Sr3P2 (C2/m)

This crystal was derived from Ca3N2 (C2/m) by replacing Ca by Sr, then replacing N by P.

The geometry is from HSE06 (our DFT code, 420 eV cutoff) under symmetry constraints. Values from r2SCAN (our DFT code) and the machine-learned potential PET-OMat-S follow a separate relaxation.

Computing times, on virtual CPUs of a shared AMD EPYC server
Method | k-points | One run
HSE06 (our DFT code) | 4×4×2 | 2 min on 2 CPUs
r2SCAN (our DFT code) | 6×6×3 | 75 s on 2 CPUs
r2SCAN+D4 (our DFT code) | 6×6×3 | 80 s on 1 CPU
PBE0 (our DFT code) | 4×4×2 | 1.8 min on 2 CPUs
PET-OMat-S | n/a | under 1 s on 1 CPU
One run is the wall time to compute the 15-atom cell from scratch, at fixed geometry with those k-points, plus any analysis of its bands, orbitals and charges, which differs between methods. Semilocal runs correct the energies, forces and stresses of HSE06 (our DFT code) and PBE0 (our DFT code) for a coarse k-mesh, and a single run's time leaves them out.

The formation energy's elemental references include orthorhombic P. The HSE06 k-mesh is coarse, which can put its gap about 0.05 eV off.

The crystal is monoclinic (C2/m). Its primitive cell in POSCAR format:
Sr3P2
1.0
0 -4.7123 0
-9.1334 2.3562 -0.1271
1.9077 0 -11.3313
P Sr
6 9
Direct
0.8606 0.7212 0.5174
0.1394 0.2788 0.4826
0.8174 0.6348 0.8636
0.1826 0.3652 0.1364
0.5326 0.0652 0.8148
0.4674 0.9348 0.1852
0 0 0
0.9713 0.9427 0.3408
0.0287 0.0573 0.6592
0.7081 0.4163 0.6245
0.2919 0.5837 0.3755
0.6732 0.3464 0.9705
0.3268 0.6536 0.0295
0.6281 0.2563 0.2845
0.3719 0.7437 0.7155

Property | HSE06 | r2SCAN | PET-OMat-S
Band gap (eV) | 2.17 | 1.95 | n/a
Formation energy (eV/atom) | −1.178 | −1.278 | −1.072
Volume per atom (Å³) | 32.59 | 32.68 | 32.92
Bulk modulus (GPa) | n/a | n/a | 34
Harmonic-mean electron mass (m_e) | n/a | 0.254 | n/a
Shear modulus (GPa) | n/a | n/a | 17

In HSE06 the gap is nearly direct. PBE0 typically makes a semiconductor's gap 0.5 eV too wide. The hybrid PBE0 in our DFT code disagrees on the band gap, giving 2.82 eV. LDA in the program VASP disagrees on the band gap, giving 1.32 eV.

At 0 K, HSE06 finds no imaginary vibration at the zone centre.